Relaxed structures: GaAl2P3

In GaAl2P3, one Ga atom in 4 was replaced by Zn, Hg or Pb. All runs used one cell of 24 atoms, in which the atoms and the lattice relaxed.

GaAl2P3 (P21), relaxed in r2SCAN:
{"group": "P2_1", "cell": {"a": 3.86, "b": 6.35, "c": 10.207, "beta": 100.9}, "sites": [["Al", "2a", 0.1113, 0.5001, 0.2223], ["Al", "2a", 0.4441, 0.4999, 0.8883], ["Ga", "2a", 0.2224, 0.0011, 0.4448], ["P", "2a", 0.1115, 0.8745, 0.2228], ["P", "2a", 0.2223, 0.3751, 0.4446], ["P", "2a", 0.4443, 0.8743, 0.889]]}

GaAl2P3 (P21), relaxed in PBEsol:
{"group": "P2_1", "cell": {"a": 3.853, "b": 6.334, "c": 10.189, "beta": 100.9}, "sites": [["Al", "2a", 0.1114, 0.5, 0.2224], ["Al", "2a", 0.444, 0.4997, 0.8882], ["Ga", "2a", 0.2225, 0.0012, 0.445], ["P", "2a", 0.1117, 0.8748, 0.2233], ["P", "2a", 0.2224, 0.375, 0.4448], ["P", "2a", 0.4443, 0.8743, 0.889]]}

GaAl2P3 (P21), relaxed in r2SCAN+rVV10:
{"group": "P2_1", "cell": {"a": 3.851, "b": 6.338, "c": 10.184, "beta": 100.9}, "sites": [["Al", "2a", 0.1113, 0.5002, 0.2224], ["Al", "2a", 0.4441, 0.4999, 0.8882], ["Ga", "2a", 0.2225, 0.0013, 0.4449], ["P", "2a", 0.1116, 0.8745, 0.223], ["P", "2a", 0.2223, 0.375, 0.4447], ["P", "2a", 0.4443, 0.8742, 0.889]]}

GaAl2P3 (started in P21), relaxed in HSE06:
{"group": "Cmc2_1", "cell": {"a": 3.862, "b": 20.064, "c": 6.348}, "sites": [["Al", "4a", 0, 0.1111, 0.5], ["Al", "4a", 0, 0.4443, 0.5004], ["Ga", "4a", 0, 0.2223, 0.9989], ["P", "4a", 0, 0.1112, 0.1255], ["P", "4a", 0, 0.2222, 0.6244], ["P", "4a", 0, 0.4445, 0.1258]]}

Zn substituting for Ga in GaAl2P3 (P21), 1 in 4, relaxed in r2SCAN:
24
Lattice="-3.8463 -0.0007 6.3642 -3.8465 0.0004 -6.3644 -1.9236 -10.0136 0.0009" pbc="T T T"
P -5.769 -7.778 -5.56
Al -5.765 -7.774 -3.179
Ga -3.846 -4.468 -3.19
Al -5.786 -1.121 -3.174
P -7.688 -8.895 -2.376
P -3.85 -8.907 -2.373
P -5.781 -5.556 -2.387
P -3.847 -2.235 -2.392
Al -7.692 -8.897 0.003
Al -3.848 -8.898 0.006
Ga -5.751 -5.559 -0.027
Ga -1.944 -5.559 -0.029
Al -7.694 -2.221 -0.007
Al -3.847 -2.244 -0.01
P -5.771 -7.777 0.807
P -7.694 -4.459 0.795
P -3.847 -4.453 0.799
P -5.764 -1.115 0.808
P -1.93 -1.114 0.81
Al -5.774 -7.779 3.189
Zn -3.848 -4.437 3.156
Al -5.752 -1.129 3.188
P -5.759 -5.56 3.976
P -3.844 -2.233 3.995

Zn substituting for Ga in GaAl2P3 (P21), 1 in 4, relaxed in PBEsol:
24
Lattice="-3.8372 -0.0008 6.348 -3.8373 0.0007 -6.3481 -1.9187 -9.9897 0.0012" pbc="T T T"
P -5.754 -7.754 -5.547
Al -5.75 -7.749 -3.17
Ga -3.838 -4.462 -3.18
Al -5.774 -1.118 -3.164
P -7.67 -8.873 -2.371
P -3.841 -8.885 -2.366
P -5.777 -5.533 -2.383
P -3.838 -2.234 -2.389
Al -7.673 -8.876 0.004
Al -3.838 -8.876 0.008
Ga -5.736 -5.544 -0.03
Ga -1.939 -5.544 -0.031
Al -7.675 -2.219 -0.005
Al -3.837 -2.243 -0.012
P -5.757 -7.753 0.804
P -7.674 -4.453 0.795
P -3.837 -4.446 0.805
P -5.749 -1.113 0.806
P -1.925 -1.113 0.808
Zn -3.841 -4.426 3.146
Al -5.761 -7.756 3.183
Al -5.736 -1.126 3.182
P -5.739 -5.538 3.964
P -3.835 -2.242 3.983

Zn substituting for Ga in GaAl2P3 (P21), 1 in 4, relaxed in r2SCAN+rVV10:
24
Lattice="-3.8364 0.0001 6.3533 -3.8362 0.0024 -6.3532 -1.915 -9.9931 0.0018" pbc="T T T"
P -5.75 -7.757 -5.549
Al -5.745 -7.755 -3.173
Ga -3.834 -4.457 -3.185
Al -5.771 -1.117 -3.168
P -7.665 -8.875 -2.371
P -3.836 -8.889 -2.368
P -5.765 -5.542 -2.381
P -3.837 -2.231 -2.387
Al -7.669 -8.876 0.003
Al -3.835 -8.878 0.007
Ga -5.735 -5.545 -0.028
Ga -1.937 -5.546 -0.029
Al -7.674 -2.215 -0.007
Al -3.837 -2.239 -0.011
P -5.753 -7.757 0.807
P -7.672 -4.448 0.795
P -3.835 -4.443 0.8
P -5.749 -1.11 0.807
P -1.924 -1.111 0.809
Zn -3.835 -4.427 3.149
Al -5.756 -7.76 3.184
Al -5.735 -1.126 3.182
P -5.742 -5.546 3.971
P -3.834 -2.233 3.989

Zn substituting for Ga in GaAl2P3 (P21), 1 in 4, relaxed in HSE06:
24
Lattice="-3.8471 0.0011 6.3662 -3.848 0.0028 -6.3669 -1.9188 -10.0326 0.0012" pbc="T T T"
P -5.766 -7.797 -5.56
Al -5.757 -7.792 -3.181
Ga -3.843 -4.468 -3.194
Al -5.788 -1.115 -3.173
P -7.685 -8.908 -2.377
P -3.846 -8.926 -2.372
P -5.774 -5.579 -2.386
P -3.848 -2.23 -2.396
Al -7.69 -8.915 0.002
Al -3.845 -8.917 0.006
Ga -5.751 -5.573 -0.031
Ga -1.946 -5.575 -0.032
Al -7.697 -2.215 -0.005
Al -3.849 -2.242 -0.018
P -5.768 -7.796 0.809
P -7.695 -4.458 0.794
P -3.847 -4.451 0.792
P -5.764 -1.113 0.81
P -1.933 -1.115 0.813
Al -5.771 -7.799 3.19
Zn -3.841 -4.431 3.153
Al -5.75 -1.125 3.191
P -5.763 -5.582 3.98
P -3.845 -2.22 4.006

Hg substituting for Ga in GaAl2P3 (P21), 1 in 4, relaxed in r2SCAN:
24
Lattice="-3.8471 -0.0058 6.4054 -3.8492 0.0022 -6.4066 -1.9287 -10.1293 0.006" pbc="T T T"
P -5.777 -7.876 -5.589
Al -5.758 -7.894 -3.204
Ga -3.854 -4.483 -3.236
Al -5.779 -1.091 -3.192
P -7.687 -8.984 -2.379
P -3.868 -9.038 -2.376
P -5.686 -5.704 -2.365
P -3.851 -2.252 -2.429
Al -7.697 -9.008 0.011
Al -3.855 -9.012 0.013
Ga -5.763 -5.655 -0.008
Ga -1.939 -5.654 -0.013
Al -7.697 -2.23 0.027
Al -3.847 -2.245 -0.041
P -3.85 -4.486 0.673
P -5.777 -7.879 0.825
P -7.7 -4.505 0.782
P -5.757 -1.12 0.819
P -1.94 -1.118 0.827
Al -5.797 -7.922 3.211
Hg -3.853 -4.46 3.171
Al -5.761 -1.129 3.206
P -5.864 -5.721 4.035
P -3.84 -2.131 4.081

Hg substituting for Ga in GaAl2P3 (P21), 1 in 4, relaxed in PBEsol:
24
Lattice="-3.836 -0.0065 6.3891 -3.8383 0.0022 -6.3905 -1.9242 -10.1076 0.0065" pbc="T T T"
P -5.761 -7.854 -5.576
Al -5.741 -7.873 -3.196
Ga -3.844 -4.476 -3.227
Al -5.764 -1.089 -3.182
P -7.665 -8.964 -2.372
P -3.857 -9.021 -2.368
P -5.678 -5.684 -2.361
P -3.84 -2.252 -2.426
Al -7.676 -8.989 0.012
Al -3.844 -8.992 0.015
Ga -5.747 -5.641 -0.009
Ga -1.935 -5.64 -0.015
Al -7.675 -2.229 0.032
Al -3.836 -2.242 -0.044
P -3.84 -4.477 0.681
P -5.761 -7.857 0.822
P -7.679 -4.499 0.782
P -5.739 -1.118 0.817
P -1.936 -1.115 0.825
Al -5.782 -7.904 3.204
Hg -3.844 -4.454 3.162
Al -5.743 -1.131 3.199
P -5.84 -5.702 4.022
P -3.828 -2.143 4.071

Hg substituting for Ga in GaAl2P3 (P21), 1 in 4, relaxed in r2SCAN+rVV10:
24
Lattice="-3.8373 -0.0059 6.394 -3.8391 0.0024 -6.3951 -1.9236 -10.1051 0.0063" pbc="T T T"
P -5.762 -7.854 -5.579
Al -5.743 -7.874 -3.199
Ga -3.844 -4.472 -3.231
Al -5.765 -1.089 -3.186
P -7.667 -8.962 -2.374
P -3.857 -9.018 -2.371
P -5.671 -5.689 -2.36
P -3.841 -2.249 -2.424
Al -7.677 -8.985 0.011
Al -3.845 -8.989 0.013
Ga -5.749 -5.64 -0.008
Ga -1.934 -5.639 -0.013
Al -7.677 -2.226 0.029
Al -3.837 -2.239 -0.042
P -3.84 -4.475 0.673
P -5.762 -7.857 0.824
P -7.681 -4.495 0.783
P -5.741 -1.117 0.818
P -1.935 -1.115 0.826
Al -5.782 -7.903 3.206
Hg -3.842 -4.452 3.162
Al -5.746 -1.129 3.2
P -5.848 -5.705 4.029
P -3.83 -2.13 4.075

Hg substituting for Ga in GaAl2P3 (P21), 1 in 4, relaxed in HSE06:
24
Lattice="-3.8503 -0.0105 6.408 -3.8491 0.0063 -6.4073 -1.9302 -10.1302 0.0135" pbc="T T T"
P -5.778 -7.881 -5.581
Al -5.761 -7.897 -3.198
Ga -3.854 -4.478 -3.235
Al -5.782 -1.088 -3.195
P -7.691 -8.983 -2.37
P -3.869 -9.034 -2.366
P -5.691 -5.708 -2.356
P -3.851 -2.242 -2.43
Al -7.701 -9.014 0.019
Al -3.857 -9.017 0.022
Ga -5.765 -5.659 0.002
Ga -1.942 -5.658 -0.006
Al -7.699 -2.229 0.031
Al -3.848 -2.244 -0.045
P -3.852 -4.479 0.682
P -5.78 -7.888 0.834
P -7.704 -4.504 0.786
P -5.756 -1.123 0.82
P -1.942 -1.121 0.827
Al -5.802 -7.928 3.218
Hg -3.858 -4.455 3.169
Al -5.763 -1.128 3.206
P -5.865 -5.728 4.046
P -3.842 -2.126 4.087

Pb substituting for Ga in GaAl2P3 (P21), 1 in 4, relaxed in r2SCAN:
24
Lattice="-3.916 -0.0067 6.4013 -3.9084 -0.0103 -6.3966 -1.9781 -10.1597 -0.0017" pbc="T T T"
P -5.887 -7.933 -5.598
Ga -3.929 -4.502 -3.263
Al -5.856 -7.945 -3.213
Al -5.838 -1.068 -3.193
P -3.962 -9.086 -2.39
P -7.827 -8.991 -2.391
P -3.909 -2.263 -2.44
P -5.654 -5.782 -2.345
Al -7.842 -9.04 0
Al -3.937 -9.043 -0.003
Ga -5.855 -5.686 0.007
Ga -1.996 -5.684 -0.004
Al -3.909 -2.242 -0.047
Al -7.822 -2.221 0.057
P -3.921 -4.5 0.638
P -7.84 -4.535 0.737
P -5.888 -7.927 0.811
P -5.843 -1.135 0.812
P -1.978 -1.127 0.82
Al -5.936 -7.99 3.196
Al -5.88 -1.129 3.197
Pb -3.935 -4.521 3.291
P -6.119 -5.806 4.05
P -3.89 -1.981 4.11

Pb substituting for Ga in GaAl2P3 (P21), 1 in 4, relaxed in PBEsol:
24
Lattice="-3.9102 -0.0108 6.3773 -3.9004 -0.0115 -6.3714 -1.9816 -10.1381 0.0008" pbc="T T T"
P -5.883 -7.914 -5.579
Ga -3.925 -4.481 -3.267
Al -5.852 -7.93 -3.2
Al -5.823 -1.066 -3.182
P -3.962 -9.073 -2.383
P -7.821 -8.971 -2.381
P -3.901 -2.262 -2.432
P -5.627 -5.771 -2.33
Al -7.835 -9.024 0.003
Al -3.936 -9.022 -0.003
Ga -5.843 -5.673 0.018
Ga -2.004 -5.669 0.003
Al -3.903 -2.242 -0.042
Al -7.81 -2.221 0.059
P -7.831 -4.533 0.722
P -3.918 -4.491 0.666
P -5.885 -7.91 0.805
P -5.834 -1.135 0.805
P -1.977 -1.123 0.813
Al -5.936 -7.981 3.184
Al -5.869 -1.14 3.183
Pb -3.931 -4.529 3.312
P -6.13 -5.798 4.038
P -3.878 -1.988 4.088

Pb substituting for Ga in GaAl2P3 (P21), 1 in 4, relaxed in r2SCAN+rVV10:
24
Lattice="-3.9076 -0.0078 6.3859 -3.899 -0.0115 -6.3806 -1.9766 -10.1383 -0.0016" pbc="T T T"
P -5.876 -7.916 -5.586
Ga -3.922 -4.492 -3.26
Al -5.846 -7.928 -3.207
Al -5.822 -1.068 -3.185
P -3.957 -9.069 -2.386
P -7.811 -8.972 -2.385
P -3.899 -2.262 -2.433
P -5.64 -5.77 -2.339
Al -7.826 -9.022 0
Al -3.931 -9.024 -0.004
Ga -5.842 -5.674 0.009
Ga -1.995 -5.672 -0.002
Al -3.9 -2.24 -0.044
Al -7.805 -2.22 0.057
P -3.913 -4.491 0.645
P -7.824 -4.529 0.732
P -5.878 -7.909 0.809
P -5.831 -1.134 0.809
P -1.974 -1.125 0.818
Al -5.926 -7.976 3.188
Al -5.867 -1.131 3.189
Pb -3.929 -4.514 3.292
P -6.112 -5.796 4.041
P -3.88 -1.977 4.099

Pb substituting for Ga in GaAl2P3 (P21), 1 in 4, relaxed in HSE06:
24
Lattice="-3.9104 -0.0049 6.3872 -3.909 -0.0072 -6.3864 -1.9704 -10.1765 -0.0017" pbc="T T T"
P -5.88 -7.942 -5.592
Ga -3.924 -4.497 -3.269
Al -5.843 -7.958 -3.209
Al -5.837 -1.065 -3.19
P -3.951 -9.103 -2.389
P -7.815 -9.004 -2.393
P -3.911 -2.26 -2.434
P -5.635 -5.793 -2.343
Al -7.831 -9.052 -0.004
Al -3.927 -9.056 -0.004
Ga -5.841 -5.691 0.012
Ga -2 -5.69 -0.002
Al -7.818 -2.217 0.045
Al -3.907 -2.241 -0.04
P -7.832 -4.533 0.717
P -3.917 -4.495 0.664
P -5.879 -7.939 0.805
P -5.843 -1.129 0.803
P -1.974 -1.124 0.814
Al -5.923 -8.005 3.188
Al -5.878 -1.127 3.187
Pb -3.923 -4.542 3.312
P -6.121 -5.818 4.033
P -3.89 -1.993 4.085
